Crystal record: Ga2Al2Sb3As (Fmm2)

Ga2Al2Sb3As was modelled from GaAlSb2 (P-4m2; itself made from GaSb by substitution) by replacing 25% of the Sb by As in an ordered pattern.

VASP relaxed the cell in PBEsol, with PBE PAW potentials (Al, Ga_d, As, Sb), a 450 eV cutoff, Gaussian smearing of 0.02 eV. That geometry also served for r2SCAN (GPAW). A copy was also relaxed with the machine-learned potential PET-MAD-S 1.6.

Computing times, on virtual CPUs of a shared server
Method | k-points | One run
PBEsol (VASP) | 4×4×4 | not given
r2SCAN (GPAW) | 4×4×4 | 10 min on 2 CPUs
PET-MAD-S 1.6 | n/a | under 1 s on 1 CPU
One run is the wall time to compute the 8-atom cell from scratch, at fixed geometry with those k-points, plus any analysis of its bands, orbitals and charges, which differs between methods.

data_Ga2Al2Sb3As
_symmetry_space_group_name_H-M 'Fmm2'
_symmetry_Int_Tables_number 42
_cell_length_a 8.522
_cell_length_b 8.524
_cell_length_c 12.025
_cell_angle_alpha 90
_cell_angle_beta 90
_cell_angle_gamma 90
loop_
_atom_site_label
_atom_site_fract_x
_atom_site_fract_y
_atom_site_fract_z
Al1 0 0.2643 0.4951
Ga1 0.2619 0 0.2544
As1 0 0 0.874
Sb1 0 0 0.3754
Sb2 0.25 0.25 0.1258

Al has 1 As at 2.48 and 3 Sb at 2.65 to 2.67 Å; Ga has 1 As at 2.49 and 3 Sb at 2.63 to 2.66 Å.

At 0 K, PBEsol finds no imaginary vibration at the zone centre. Its PBEsol energy of mixing from GaAlSb2 and GaAlAs2 in the P-4m2 structure is +13 meV/atom.

Property | Method and value
Band gap (eV) | PBEsol gives 0.28, r2SCAN gives 0.67
Formation energy (eV/atom) | PBEsol gives −0.162, PET-MAD-S 1.6 gives −0.301
Volume per atom (Å³) | PBEsol gives 27.30, PET-MAD-S 1.6 gives 27.51
Bulk modulus (GPa) | PBEsol gives 57, PET-MAD-S 1.6 gives 54
Shear modulus (GPa) | PBEsol gives 32, PET-MAD-S 1.6 gives 31